TiIrRhAl (I-4m2)

This crystal was modelled from TiIrRhGa (I-4m2) by replacing Ga by Al.

The geometry is from r2SCAN (our DFT code, 500 eV cutoff) under symmetry constraints. Single-point runs followed with RPA@r2SCAN (VASP). Values from the hybrid HSE06 (our DFT code) and PBEsol (our DFT code) follow a separate relaxation.

Computing times, on virtual CPUs of a shared AMD EPYC server
Method | k-points | One run
r2SCAN (our DFT code) | 13×13×13 | 62 s on 1 CPU
PBEsol (our DFT code) | 13×13×13 | 40 s on 1 CPU
r2SCAN+SOC (our DFT code) | 13×13×13 | 2.6 min on 1 CPU
HSE06 (our DFT code) | 11×11×11 | 53 s on 8 CPUs
RPA@r2SCAN (VASP) | n/a | not given
One run is the wall time to compute the 4-atom cell from scratch, at fixed geometry with those k-points, plus any analysis of its bands, orbitals and charges, which differs between methods. The RPA's time for a cell covers about twenty starts of its program, on the primitive cell and several k-meshes, which count as one run.

The RPA's numerical error is about 5 meV per atom in a crystal with a clear gap and 15 in one without, or at times three times that, so it doesn't resolve smaller differences. The Fermi velocity is from interpolated bands, which at times puts it 10 to 20% too low. HSE06 tends to make a metal's bands too wide and its moments too large, so a GGA is often nearer to measurement. The density of states is a broadened average over interpolated bands, and can be 20% or more from the value at the Fermi level itself.

Tetragonal, I-4m2 (No. 119), with a = 4.123 Å, c = 6.649 Å
Ti 2a (0, 0, 0)
Al 2b (0, 0, 1/2)
Rh 2d (1/2, 0, 1/4)
Ir 2c (0, 1/2, 1/4)

Property | r2SCAN | HSE06 | PBEsol | RPA@r2SCAN
Formation energy (eV/atom) | −1.094 | −1.243 | −0.997 | −1.020
Volume per atom (Å³) | 14.13 | 13.98 | 13.96 | n/a
Density of states at E_F (states/eV per atom) | 0.25 | 0.20 | 0.27 | n/a
Highest phonon at Γ (cm⁻¹) | n/a | n/a | 336 | n/a
Mean Fermi velocity (10⁵ m/s) | 6.5 | 8.2 | 6.1 | n/a

It has no band gap in r2SCAN, and the states at the Fermi level are mainly Ti d and Rh d. It has none in HSE06 either.

At 0 K, PBEsol finds no imaginary vibration at the zone centre.